Trigonal Ru3Sb2 from first principles

Ru3Sb2 was derived from Ru3P2 (P-3m1) by replacing P by Sb.

How was it computed?
We optimised the atoms and lattice with plane-wave r2SCAN in our DFT code, keeping the symmetry. We then ran RPA@r2SCAN (VASP) on the result. For comparison we relaxed it with the hybrid HSE06 (our DFT code) and PBEsol (our DFT code).

Computing times, on virtual CPUs of a shared AMD EPYC server
Method | k-points | One run
r2SCAN (our DFT code) | 10×10×6 | 42 s on 1 CPU
r2SCAN (VASP) | 10×10×6 | not given
PBEsol (our DFT code) | 10×10×6 | 23 s on 1 CPU
rSCAN (GPAW) | 10×10×6 | not given
MS0 (VASP) | 10×10×6 | not given
HSE06 (our DFT code) | 8×8×5 | 31 s on 4 CPUs
RPA@r2SCAN (VASP) | n/a | not given
One run is the wall time to compute the 5-atom cell from scratch, at fixed geometry with those k-points, plus any analysis of its bands, orbitals and charges, which differs between methods. The RPA's time for a cell covers about twenty starts of its program, on the primitive cell and several k-meshes, which count as one run.

The RPA's numerical error is about 5 meV per atom in a crystal with a clear gap and 15 in one without, or at times three times that, so it doesn't resolve smaller differences. HSE06 tends to make a metal's bands too wide and its moments too large, so a GGA is often nearer to measurement. The density of states is a broadened average over interpolated bands, and can be 20% or more from the value at the Fermi level itself.

Where are the atoms?
The crystal is trigonal (P-3m1). Its primitive cell in POSCAR format:
Ru3Sb2
1.0
4.3104 0 0
-2.1552 3.7329 0
0 0 5.5294
Sb Ru
2 3
Direct
0.3333 0.6667 0.7919
0.6667 0.3333 0.2081
0 0 0
0.3333 0.6667 0.3203
0.6667 0.3333 0.6797

What is known of its stability?
At 0 K, r2SCAN finds no imaginary vibration at the zone centre. In r2SCAN it is unstable against its elements.

What does the calculation predict?
Property | r2SCAN | HSE06 | PBEsol | RPA@r2SCAN
Formation energy (eV/atom) | 0.139 | −0.012 | 0.188 | 0.156
Volume per atom (Å³) | 17.79 | 17.39 | 17.53 | n/a
Bulk modulus (GPa) | n/a | 194 | 184 | n/a
Density of states at E_F (states/eV per atom) | 0.70 | 0.40 | 0.81 | n/a
Shear modulus (GPa) | n/a | 73 | 58 | n/a
Debye temperature from elasticity (K) | n/a | 340 | 306 | n/a
Highest phonon at Γ (cm⁻¹) | 246 | 255 | 247 | n/a

It has no band gap in r2SCAN, and the states at the Fermi level are mainly Ru d. It has none in HSE06 either.